Relaxed structures: TaWMo6

Biaxial strain was applied to TaWMo6 in the (001) plane. Positive strain is tensile. Indices refer to the conventional cell of the ordered crystal (Pm). The atoms and the rest of the lattice relaxed, so that the only stress is the imposed one.

TaWMo6 (Pm), relaxed in PBEsol (VASP):
{"group": "Pm", "cell": {"a": 2.732, "b": 4.459, "c": 10.317, "beta": 94.81}, "sites": [["Mo", "1a", 0.0013, 0, 0.9983], ["Mo", "1a", 0.2501, 0, 0.7524], ["Mo", "1a", 0.7452, 0, 0.2473], ["Mo", "1b", 0.3782, 0.5, 0.1216], ["Mo", "1b", 0.6251, 0.5, 0.8752], ["Mo", "1b", 0.8732, 0.5, 0.6279], ["Ta", "1b", 0.1199, 0.5, 0.3742], ["W", "1a", 0.5069, 0, 0.503]]}

TaWMo6 (Pm), -1% biaxial strain in the (001) plane, relaxed in PBEsol (VASP):
{"group": "Pm", "cell": {"a": 2.705, "b": 4.414, "c": 10.42, "beta": 94.94}, "sites": [["Mo", "1a", 0.0017, 0, 0.9982], ["Mo", "1a", 0.2499, 0, 0.7525], ["Mo", "1a", 0.7446, 0, 0.2471], ["Mo", "1b", 0.3785, 0.5, 0.1216], ["Mo", "1b", 0.6252, 0.5, 0.8752], ["Mo", "1b", 0.8735, 0.5, 0.6279], ["Ta", "1b", 0.1194, 0.5, 0.3742], ["W", "1a", 0.5072, 0, 0.5033]]}

TaWMo6 (Pm), -0.5% biaxial strain in the (001) plane, relaxed in PBEsol (VASP):
{"group": "Pm", "cell": {"a": 2.719, "b": 4.436, "c": 10.367, "beta": 94.86}, "sites": [["Mo", "1a", 0.0015, 0, 0.9983], ["Mo", "1a", 0.25, 0, 0.7524], ["Mo", "1a", 0.745, 0, 0.2472], ["Mo", "1b", 0.3783, 0.5, 0.1216], ["Mo", "1b", 0.6251, 0.5, 0.8752], ["Mo", "1b", 0.8734, 0.5, 0.6279], ["Ta", "1b", 0.1197, 0.5, 0.3742], ["W", "1a", 0.5071, 0, 0.5032]]}

TaWMo6 (Pm), +0.5% biaxial strain in the (001) plane, relaxed in PBEsol (VASP):
{"group": "Pm", "cell": {"a": 2.746, "b": 4.481, "c": 10.268, "beta": 94.78}, "sites": [["Mo", "1a", 0.0011, 0, 0.9984], ["Mo", "1a", 0.2502, 0, 0.7524], ["Mo", "1a", 0.7455, 0, 0.2474], ["Mo", "1b", 0.378, 0.5, 0.1215], ["Mo", "1b", 0.6251, 0.5, 0.8752], ["Mo", "1b", 0.8731, 0.5, 0.6279], ["Ta", "1b", 0.1201, 0.5, 0.3742], ["W", "1a", 0.5068, 0, 0.5029]]}

TaWMo6 (Pm), +1% biaxial strain in the (001) plane, relaxed in PBEsol (VASP):
{"group": "Pm", "cell": {"a": 2.76, "b": 4.503, "c": 10.222, "beta": 94.77}, "sites": [["Mo", "1a", 0.001, 0, 0.9984], ["Mo", "1a", 0.2503, 0, 0.7524], ["Mo", "1a", 0.7458, 0, 0.2475], ["Mo", "1b", 0.3779, 0.5, 0.1215], ["Mo", "1b", 0.625, 0.5, 0.8752], ["Mo", "1b", 0.8729, 0.5, 0.6278], ["Ta", "1b", 0.1204, 0.5, 0.3743], ["W", "1a", 0.5068, 0, 0.5028]]}

TaWMo6 (Pm), +1% biaxial strain in the (001) plane, other dimensions held, relaxed in PBEsol (VASP):
{"group": "Pm", "cell": {"a": 2.76, "b": 4.503, "c": 10.318, "beta": 94.86}, "sites": [["Mo", "1a", 0.0013, 0, 0.9983], ["Mo", "1a", 0.2502, 0, 0.7524], ["Mo", "1a", 0.7454, 0, 0.2475], ["Mo", "1b", 0.3782, 0.5, 0.1215], ["Mo", "1b", 0.625, 0.5, 0.8752], ["Mo", "1b", 0.8727, 0.5, 0.6278], ["Ta", "1b", 0.1202, 0.5, 0.3743], ["W", "1a", 0.507, 0, 0.503]]}
